Relaxed structures: TeO2

Hydrostatic pressure was applied to TeO2. The atoms and the lattice relaxed at each pressure.

TeO2 (C2), relaxed in PBEsol (VASP):
{"group": "C2", "cell": {"a": 7.057, "b": 4.737, "c": 5.364, "beta": 94.93}, "sites": [["O", "2a", 0, 0.7971, 0], ["O", "2b", 0, 0.7878, 0.5], ["O", "4c", 0.1752, 0.216, 0.6792], ["Te", "4c", 0.1433, 0.0144, 0.2748]]}

TeO2 (C2), relaxed in BEEF-vdW (VASP) (doubtful: it relaxed to a cell whose proportions differ from the given one's by over 8%):
{"group": "C2", "cell": {"a": 7.897, "b": 4.826, "c": 5.482, "beta": 95.66}, "sites": [["O", "2a", 0, 0.8007, 0], ["O", "2b", 0, 0.8025, 0.5], ["O", "4c", 0.1993, 0.2224, 0.6914], ["Te", "4c", 0.1357, 0.9989, 0.2732]]}

TeO2 (C2), relaxed in r2SCAN (VASP) (doubtful: it relaxed to a cell whose proportions differ from the given one's by over 8%):
{"group": "C2", "cell": {"a": 7.596, "b": 4.653, "c": 5.35, "beta": 95.52}, "sites": [["O", "2a", 0, 0.7944, 0], ["O", "2b", 0, 0.7995, 0.5], ["O", "4c", 0.1936, 0.2189, 0.685], ["Te", "4c", 0.1372, 0.0071, 0.2729]]}

TeO2 (C2), relaxed in HSE06 (VASP) (doubtful: it relaxed to a cell whose proportions differ from the given one's by over 8%):
{"group": "C2", "cell": {"a": 7.699, "b": 4.744, "c": 5.359, "beta": 96.43}, "sites": [["O", "2a", 0, 0.7994, 0], ["O", "2b", 0, 0.8052, 0.5], ["O", "4c", 0.1974, 0.2207, 0.6797], ["Te", "4c", 0.1364, 0.9999, 0.276]]}

TeO2 (C2), at 1.5 GPa, relaxed in PBEsol (VASP) (doubtful):
{"group": "C2", "cell": {"a": 6.959, "b": 4.635, "c": 5.325, "beta": 94.37}, "sites": [["O", "2a", 0, 0.7927, 0], ["O", "2b", 0, 0.7828, 0.5], ["O", "4c", 0.1726, 0.2141, 0.6806], ["Te", "4c", 0.143, 0.021, 0.273]]}

TeO2 (C2), at 1.5 GPa, relaxed in BEEF-vdW (VASP):
{"group": "C2", "cell": {"a": 7.606, "b": 4.705, "c": 5.416, "beta": 94.51}, "sites": [["O", "2a", 0, 0.7959, 0], ["O", "2b", 0, 0.7954, 0.5], ["O", "4c", 0.1908, 0.2206, 0.6967], ["Te", "4c", 0.1382, 0.0067, 0.2698]]}

TeO2 (C2), at 1.5 GPa, relaxed in r2SCAN (VASP) (doubtful: it relaxed to a cell whose proportions differ from the given one's by over 8%):
{"group": "C2", "cell": {"a": 7.416, "b": 4.567, "c": 5.314, "beta": 94.92}, "sites": [["O", "2a", 0, 0.7903, 0], ["O", "2b", 0, 0.7935, 0.5], ["O", "4c", 0.1881, 0.2183, 0.6863], ["Te", "4c", 0.138, 0.0127, 0.2713]]}

TeO2 (C2), at 1.5 GPa, relaxed in HSE06 (VASP):
{"group": "C2", "cell": {"a": 7.418, "b": 4.655, "c": 5.316, "beta": 95.45}, "sites": [["O", "2a", 0, 0.7957, 0], ["O", "2b", 0, 0.7975, 0.5], ["O", "4c", 0.1886, 0.2202, 0.6832], ["Te", "4c", 0.1384, 0.0061, 0.2735]]}

TeO2 (C2), at 3 GPa, relaxed in PBEsol (VASP) (doubtful):
{"group": "C2", "cell": {"a": 6.895, "b": 4.554, "c": 5.293, "beta": 93.96}, "sites": [["O", "2a", 0, 0.7888, 0], ["O", "2b", 0, 0.779, 0.5], ["O", "4c", 0.1711, 0.2126, 0.6817], ["Te", "4c", 0.1425, 0.0264, 0.2714]]}

TeO2 (C2), at 3 GPa, relaxed in BEEF-vdW (VASP):
{"group": "C2", "cell": {"a": 7.447, "b": 4.601, "c": 5.371, "beta": 93.92}, "sites": [["O", "2a", 0, 0.7917, 0], ["O", "2b", 0, 0.7901, 0.5], ["O", "4c", 0.1863, 0.2187, 0.6988], ["Te", "4c", 0.139, 0.0133, 0.2681]]}

TeO2 (C2), at 3 GPa, relaxed in r2SCAN (VASP):
{"group": "C2", "cell": {"a": 7.27, "b": 4.504, "c": 5.286, "beta": 94.45}, "sites": [["O", "2a", 0, 0.7871, 0], ["O", "2b", 0, 0.7888, 0.5], ["O", "4c", 0.1837, 0.2175, 0.6868], ["Te", "4c", 0.1386, 0.0175, 0.2701]]}

TeO2 (C2), at 3 GPa, relaxed in HSE06 (VASP):
{"group": "C2", "cell": {"a": 7.252, "b": 4.58, "c": 5.285, "beta": 94.86}, "sites": [["O", "2a", 0, 0.7925, 0], ["O", "2b", 0, 0.7921, 0.5], ["O", "4c", 0.1835, 0.2192, 0.6847], ["Te", "4c", 0.1393, 0.0114, 0.272]]}

TeO2 (C2), at 4.5 GPa, relaxed in PBEsol (VASP):
{"group": "C2", "cell": {"a": 6.854, "b": 4.486, "c": 5.263, "beta": 93.64}, "sites": [["O", "2a", 0, 0.7853, 0], ["O", "2b", 0, 0.7759, 0.5], ["O", "4c", 0.1702, 0.2115, 0.6828], ["Te", "4c", 0.1421, 0.0308, 0.2701]]}

TeO2 (C2), at 4.5 GPa, relaxed in BEEF-vdW (VASP):
{"group": "C2", "cell": {"a": 7.317, "b": 4.523, "c": 5.337, "beta": 93.52}, "sites": [["O", "2a", 0, 0.7881, 0], ["O", "2b", 0, 0.7858, 0.5], ["O", "4c", 0.1828, 0.217, 0.6994], ["Te", "4c", 0.1395, 0.0189, 0.267]]}

TeO2 (C2), at 4.5 GPa, relaxed in r2SCAN (VASP):
{"group": "C2", "cell": {"a": 7.161, "b": 4.449, "c": 5.262, "beta": 94.1}, "sites": [["O", "2a", 0, 0.7842, 0], ["O", "2b", 0, 0.7849, 0.5], ["O", "4c", 0.1805, 0.2166, 0.6869], ["Te", "4c", 0.1389, 0.0217, 0.2691]]}

TeO2 (C2), at 4.5 GPa, relaxed in HSE06 (VASP):
{"group": "C2", "cell": {"a": 7.13, "b": 4.514, "c": 5.258, "beta": 94.42}, "sites": [["O", "2a", 0, 0.7894, 0], ["O", "2b", 0, 0.7878, 0.5], ["O", "4c", 0.1799, 0.2182, 0.6853], ["Te", "4c", 0.1396, 0.0161, 0.2708]]}

TeO2 (C2), at 6 GPa, relaxed in PBEsol (VASP):
{"group": "C2", "cell": {"a": 6.823, "b": 4.427, "c": 5.236, "beta": 93.38}, "sites": [["O", "2a", 0, 0.782, 0], ["O", "2b", 0, 0.7733, 0.5], ["O", "4c", 0.1697, 0.2106, 0.6837], ["Te", "4c", 0.1417, 0.0346, 0.2689]]}

TeO2 (C2), at 6 GPa, relaxed in BEEF-vdW (VASP):
{"group": "C2", "cell": {"a": 7.219, "b": 4.459, "c": 5.31, "beta": 93.24}, "sites": [["O", "2a", 0, 0.785, 0], ["O", "2b", 0, 0.7821, 0.5], ["O", "4c", 0.1803, 0.2156, 0.6993], ["Te", "4c", 0.1397, 0.0237, 0.2662]]}

TeO2 (C2), at 6 GPa, relaxed in r2SCAN (VASP):
{"group": "C2", "cell": {"a": 7.079, "b": 4.401, "c": 5.241, "beta": 93.82}, "sites": [["O", "2a", 0, 0.7816, 0], ["O", "2b", 0, 0.7816, 0.5], ["O", "4c", 0.1782, 0.2158, 0.6868], ["Te", "4c", 0.1389, 0.0255, 0.2683]]}

TeO2 (C2), at 6 GPa, relaxed in HSE06 (VASP):
{"group": "C2", "cell": {"a": 7.04, "b": 4.457, "c": 5.233, "beta": 94.09}, "sites": [["O", "2a", 0, 0.7865, 0], ["O", "2b", 0, 0.7841, 0.5], ["O", "4c", 0.1773, 0.2172, 0.6855], ["Te", "4c", 0.1397, 0.0203, 0.2698]]}
